Relaxed structures: NbVN2

The amount of Sb in NbVN2 was varied, by putting it in place of one Nb atom in cells of 32 and 16 atoms. In each cell the atoms and the lattice relaxed.

NbVN2 (Pmm2), relaxed in TPSS (VASP):
{"group": "Pmm2", "cell": {"a": 2.79, "b": 2.874, "c": 4.949}, "sites": [["N", "1a", 0, 0, 0.3482], ["N", "1b", 0, 0.5, 0.8197], ["Nb", "1d", 0.5, 0.5, 0.1652], ["V", "1c", 0.5, 0, 0.6669]]}

Sb substituting for Nb in NbVN2 (Pmm2), 12.5% Sb, relaxed in r2SCAN (VASP):
{"group": "Fmm2", "cell": {"a": 11.168, "b": 11.474, "c": 9.868}, "sites": [["N", "8d", 0.1227, 0, 0.6618], ["N", "8d", 0.1376, 0, 0.1547], ["N", "16e", 0.1231, 0.1261, 0.9219], ["N", "16e", 0.1233, 0.25, 0.1623], ["N", "16e", 0.1335, 0.1287, 0.4259], ["Nb", "4a", 0, 0, 0.8335], ["Nb", "8b", 0.25, 0.25, 0.3333], ["Nb", "8c", 0, 0.2491, 0.3327], ["Nb", "8d", 0.2471, 0, 0.833], ["Sb", "4a", 0, 0, 0.3263], ["V", "8c", 0, 0.1241, 0.5846], ["V", "8c", 0, 0.1267, 0.0833], ["V", "16e", 0.2498, 0.1255, 0.5833]]}

Sb substituting for Nb in NbVN2 (Pmm2), 12.5% Sb, relaxed in PBEsol (VASP):
{"group": "Fmm2", "cell": {"a": 11.094, "b": 11.396, "c": 9.811}, "sites": [["N", "8d", 0.1229, 0, 0.6615], ["N", "8d", 0.1375, 0, 0.1536], ["N", "16e", 0.1232, 0.126, 0.9224], ["N", "16e", 0.1236, 0.2499, 0.6619], ["N", "16e", 0.1335, 0.1291, 0.4268], ["Nb", "4a", 0, 0, 0.8335], ["Nb", "8b", 0.25, 0.25, 0.3334], ["Nb", "8c", 0, 0.2491, 0.3328], ["Nb", "8d", 0.2472, 0, 0.8331], ["Sb", "4a", 0, 0, 0.3264], ["V", "8c", 0, 0.1241, 0.5842], ["V", "8c", 0, 0.1265, 0.0831], ["V", "16e", 0.2499, 0.1257, 0.583]]}

Sb substituting for Nb in NbVN2 (Pmm2), 25% Sb, relaxed in r2SCAN (VASP):
{"group": "Fmm2", "cell": {"a": 5.749, "b": 11.225, "c": 9.93}, "sites": [["N", "8c", 0, 0.1212, 0.2121], ["N", "8c", 0, 0.1363, 0.7189], ["N", "16e", 0.2442, 0.1312, 0.9491], ["Nb", "4a", 0, 0, 0.0404], ["Nb", "8c", 0, 0.2482, 0.0405], ["Sb", "4a", 0, 0, 0.5527], ["V", "8b", 0.25, 0.25, 0.2926], ["V", "8d", 0.244, 0, 0.2912]]}

Sb substituting for Nb in NbVN2 (Pmm2), 25% Sb, relaxed in PBEsol (VASP):
{"group": "Fmm2", "cell": {"a": 5.713, "b": 11.153, "c": 9.876}, "sites": [["N", "8c", 0, 0.1216, 0.2125], ["N", "8c", 0, 0.1362, 0.7199], ["N", "16e", 0.2433, 0.1315, 0.9483], ["Nb", "4a", 0, 0, 0.0405], ["Nb", "8c", 0, 0.2484, 0.0405], ["Sb", "4a", 0, 0, 0.552], ["V", "8b", 0.25, 0.25, 0.2928], ["V", "8d", 0.2449, 0, 0.2914]]}

Sb substituting for Nb in NbVN2 (Pmm2), 25% Sb, relaxed in TPSS (VASP):
{"group": "Fmm2", "cell": {"a": 5.771, "b": 11.293, "c": 9.987}, "sites": [["N", "8c", 0, 0.1218, 0.2137], ["N", "8c", 0, 0.1352, 0.7202], ["N", "16e", 0.2453, 0.1306, 0.9475], ["Nb", "4a", 0, 0, 0.0404], ["Nb", "8c", 0, 0.2484, 0.0405], ["Sb", "4a", 0, 0, 0.5527], ["V", "8b", 0.25, 0.25, 0.2926], ["V", "8d", 0.2446, 0, 0.2915]]}
